Crystal record: BaPt3Ge2 (P6/mmm)

The starting structure is a calculated one from the Alexandria database (agm002338777).

How was it computed?
The geometry is from r2SCAN (our DFT code, 500 eV cutoff) under symmetry constraints. Values from PBEsol (our DFT code) follow a separate relaxation.

Computing times, on virtual CPUs of a shared AMD EPYC server
Method | k-points | One run
r2SCAN (our DFT code) | 7×7×9 | 51 s on 1 CPU
PBEsol (our DFT code) | 7×7×9 | 31 s on 1 CPU
LAK (VASP) | 7×7×9 | not given
OFR2 (VASP) | 7×7×9 | not given
HSE06 (our DFT code) | 6×6×7 | 62 s on 4 CPUs
HSEsol (our DFT code) | 6×6×7 | 47 s on 4 CPUs
One run is the wall time to compute the 6-atom cell from scratch, at fixed geometry with those k-points, plus any analysis of its bands, orbitals and charges, which differs between methods.

The plasma energy is the unscreened one, from the bands' slopes on the Fermi surface, which was sampled on a fine grid of its own, and not on the k-mesh. It is not the plasmon's energy, which is shifted by transitions between bands. Among metals that have been measured, Drude fits to optical data mostly come within 10% of such values for simple and noble metals. They are up to about 40% lower for transition metals and their compounds, and lower still for strongly correlated ones. The mean over directions is a root mean square, and can be far from the value in any one direction: here the values in the basal plane and along c differ by a factor of up to 1.8. Spin-orbit coupling can matter with Pt: in tests on metals with 5d elements, it lowered the plasma energy by 5% typically and 17% at most. The product ρλ of resistivity and mean free path follows from the Fermi surface alone, which was sampled on a fine grid of its own, and not on the k-mesh. It assumes one mean free path λ for all electrons, and gives neither ρ nor λ by itself. The smaller it is, the less resistivity a thin film's or wire's surfaces add. As a guide to real films it is rough: among metals that have been measured, fits to resistivity against thickness match it for some, and are larger for most, at times tenfold. The mean over directions is a harmonic one, and can be far from the value in any one direction: here the values in the basal plane and along c differ by a factor of up to 2.2. Spin-orbit coupling can matter with Pt: in tests on W and Pt, it raised ρλ by 10 to 25%.

What does the calculation predict?
Method | Formation energy (eV/atom) | Volume per atom (Å³) | Drude plasma energy (mean over directions), in eV | Resistivity times mean free path, ρλ (mean over directions), in 10⁻¹⁶ Ω m²
r2SCAN | −0.678 | 19.73 | 5.45 | 13.2
PBEsol | −0.652 | 19.25 | 5.48 | 10.9

It has no band gap in r2SCAN. It has none in HSE06 or HSEsol either.

What is known of its stability?
At 0 K, PBEsol finds an imaginary vibration in a supercell of 96 atoms, which may only come from too few k-points.

Where are the atoms?
The crystal is hexagonal (P6/mmm). Its primitive cell in JSON:
{"lattice_angstrom": [[6.0246, 0.0, 0.0], [-3.0123, 5.2174, 0.0], [0.0, 0.0, 3.7658]], "species": ["Ge", "Ge", "Ba", "Pt", "Pt", "Pt"], "fractional": [[0.3333, 0.6667, 0.0], [0.6667, 0.3333, 0.0], [0.0, 0.0, 0.0], [0.5, 0.0, 0.5], [0.5, 0.5, 0.5], [0.0, 0.5, 0.5]]}